Tetragonal Sn5MgS6 from first principles

Sn5MgS6 was modelled from Sn5ZnO6 (P4mm; itself made from SnO by substitution) by replacing Zn by Mg, then replacing O by S.

VASP relaxed the cell in r2SCAN+rVV10, with PBE PAW potentials (Mg, S, Sn_d), a 520 eV cutoff, Gaussian smearing of 0.1 eV. That geometry also served for the hybrid HSE06@PBE (GPAW). A copy was also relaxed with rev-vdW-DF2 (VASP).

Computing times, on virtual CPUs of a shared AMD EPYC server
Method | k-points | One run
r2SCAN+rVV10 (VASP) | 7×7×2 | not given
rev-vdW-DF2 (VASP) | 7×7×2 | not given
HSE06@PBE (GPAW) | 4×4×1 | 2.7 min on 6 CPUs
One run is the wall time to compute the 12-atom cell from scratch, at fixed geometry with those k-points, plus any analysis of its bands, orbitals and charges, which differs between methods.

The cell's proportions changed by 47% as it relaxed. A machine-learned potential finds that this structure, once disturbed, distorts and gains at least 125 meV per atom. The formation energy's elemental references include the S8 molecule.

The crystal is tetragonal (P4mm). Its primitive cell in POSCAR format:
Sn5MgS6
1.0
-4.8646 0 0
0 -4.8646 0
0 0 12.669
S Mg Sn
6 1 5
Direct
0.5 0 0.9823
0 0.5 0.9823
0.5 0 0.3273
0 0.5 0.3273
0.5 0 0.6668
0 0.5 0.6668
0.5 0.5 0.9672
0 0 0.0814
0.5 0.5 0.2351
0 0 0.4259
0.5 0.5 0.5728
0 0 0.7648

Mg has 4 S at 2.44 Å; Sn has 4 S at 2.70 to 2.74 Å.

Property | r2SCAN+rVV10 | HSE06@PBE | rev-vdW-DF2
Band gap (eV) | 0.36 | 0.57 | 0.23
Formation energy (eV/atom) | −0.565 | n/a | −0.582
Volume per atom (Å³) | 24.98 | n/a | 24.87
Harmonic-mean electron mass (m_e) | 1.021 | n/a | n/a
Harmonic-mean hole mass (m_e) | 0.58 | n/a | n/a

In r2SCAN+rVV10 the gap is indirect; the valence edge is mainly S p and Sn s; the conduction edge is mainly Sn p and S p.